Relaxed structures: Sb8Se5STe6

Sheets with different numbers of (001) layers were taken from layered Sb8Se5STe6, stacked as in the bulk. Indices refer to the conventional cell of the ordered crystal (P1). Each sheet stands free in vacuum, and its atoms and in-plane lattice relaxed.

A sheet of Sb8Se5STe6 (P1), 1 layer, relaxed in PBE+D3(BJ):
20
Lattice="8.2092 0.0015 0 -4.0986 7.1129 0 0 0 20.3624" pbc="T T F"
Te 2.056 1.19 6.472
Te 4.106 4.739 6.472
Se 0.006 4.741 6.742
Se 6.159 1.186 6.75
Sb -2.012 5.907 8.197
Sb -0.028 2.376 8.303
Sb 4.137 2.354 8.257
Sb 2.038 5.952 8.303
Te -2.054 3.57 10.314
Te 2.057 3.557 10.301
Te -4.089 7.107 10.318
Te -0.008 7.111 10.314
Sb 6.15 1.192 12.301
Sb 2.077 1.214 12.382
Sb 0.007 4.741 12.378
Sb 4.096 4.709 12.382
S 4.088 2.383 13.676
Se 0.005 2.376 13.86
Se -2.047 5.927 13.874
Se 2.055 5.924 13.86

A sheet of Sb8Se5STe6 (P1), 2 layers, relaxed in PBE+D3(BJ):
40
Lattice="8.2361 0.0003 0 -4.1131 7.1356 0 0 0 30.1342" pbc="T T F"
Te 2.053 1.197 6.508
Te 4.115 4.764 6.508
Se 6.183 1.19 6.783
Se 0.006 4.759 6.78
Sb -2.026 5.934 8.245
Sb -0.025 2.389 8.315
Sb 4.145 2.367 8.277
Sb 2.042 5.97 8.311
Te 4.102 0.006 10.337
Te 2.069 3.568 10.324
Te 6.168 3.585 10.337
Te -4.106 7.134 10.353
Sb 6.153 1.209 12.326
Sb 2.088 1.212 12.381
Sb 4.121 4.724 12.385
Sb 0 4.761 12.365
S 4.122 2.382 13.701
Se -0.019 2.398 13.874
Se -2.03 5.934 13.892
Se 2.037 5.961 13.873
Te 2.11 3.548 16.248
Te -4.093 7.122 16.265
Se 4.138 0.001 16.477
Se -2.046 3.555 16.483
Sb 2.128 1.153 17.992
Sb 4.184 4.724 18.044
Sb -0.005 4.752 18.012
Sb 6.176 1.206 18.057
Te 2.078 5.934 20.034
Te 0.029 2.372 20.054
Te 4.134 2.363 20.082
Te -2.022 5.939 20.073
Sb -2.042 3.561 22.073
Sb 2.113 3.583 22.128
Sb 0.033 7.123 22.14
Sb 4.137 7.09 22.101
S 4.125 4.759 23.409
Se 2.079 1.179 23.605
Se 6.206 1.171 23.598
Se 0.034 4.748 23.605
